Magnetic moments of Cs3Cr5O9 (P31m)

The starting structure is that of Cs3As5O9 (P31m), with As replaced by Cr.

Method
VASP relaxed the atoms and the lattice in PBE+U, with PBE PAW potentials (O, Cr_pv, Cs_sv), a 520 eV cutoff, Gaussian smearing of 0.05 eV, U = 3.7 eV on Cr d and 3×3×4 k-points along the computed cell's own vectors. r2SCAN was run once at that geometry, with no U, from the same starting spins. Its potential for Cr has the 3p shell in the core. The spins are collinear and spin–orbit coupling is left out, so no moment has an orbital part. An atom's moment is the part within a sphere round it, so the atoms' moments needn't add up to the cell's. In a test, such moments on V to Ni lay typically 0.2 to 0.4 μB from measured ordered moments. In a test, a search of spin orders like the one below ended with antiparallel spins for three in four known antiferromagnets, and with parallel ones for seven in eight ferromagnets.

Computing times, on virtual CPUs of a shared Intel Xeon server
Method | k-points | Work | Runs | Total CPU time
PBE+U (VASP) | 3×3×4 | 1 cell of 17 atoms, relaxed | 6 | 1.9 h
r2SCAN (VASP) | 3×3×4 | 1 cell of 17 atoms, fixed geometry | 1 | 42 min
A total includes any relaxation, mostly from another method's geometry, and further runs for band edges, spin states, other properties or references, whose cells and meshes can differ.

The PBE+U formation energy is against the pure elements, each relaxed by the same method but with no U on Cr. It includes the fitted corrections of Wang et al. (2021) that the Materials Project uses: −0.687 eV for each O and −1.999 eV for each Cr. In a test on known compounds, such values lay typically 0.05 eV per atom from measured enthalpies, and over 0.18 in one case of ten. It doesn't show whether the crystal is stable against other compounds.

Structure
The crystal is trigonal, P31m (No. 157), with a = 9.145 Å, c = 6.238 Å. These and the sites are of the conventional cell, and the computed one has 17 atoms.

Element | Site | Position | Spin moment in PBE+U (μB) | Spin moment in r2SCAN (μB)
O | 6d | 0.2347, 0.4377, 0.6106 | −0.12 | −0.11
O | 3c | 0, 0.6896, 0.1897 | −0.13 | −0.10
Cr | 2b | 1/3, 2/3, 0.5968 | 3.11 | 3.06
Cr | 3c | 0, 0.6803, 0.4654 | 2.94 | 2.79
Cs | 3c | 0, 0.3274, 0.0232 | 0.00 | 0.00

Results
Property | Method and value
Net spin moment of the 17-atom cell | PBE+U gives 15.00 μB, r2SCAN gives 15.00 μB
Formation energy | PBE+U gives −1.743 eV/atom
Volume | PBE+U gives 26.57 Å³ per atom

In PBE+U the state given has parallel spins, and a gap at the computed k-points. Its spins started with sizes of 4 μB on Cr. The crystal was first relaxed from a start with parallel spins, and two other patterns of signs were then tried at that geometry. The first state is the one given. The nearest other had antiparallel spins that don't cancel, with a net moment of 9.00 μB for this cell, and lay 31 meV per atom of Cr above it. An order that wasn't tried may lie lower. The relaxation kept the symmetry of the atoms and their starting spins. Any distortions of under 0.02 Å were then averaged out.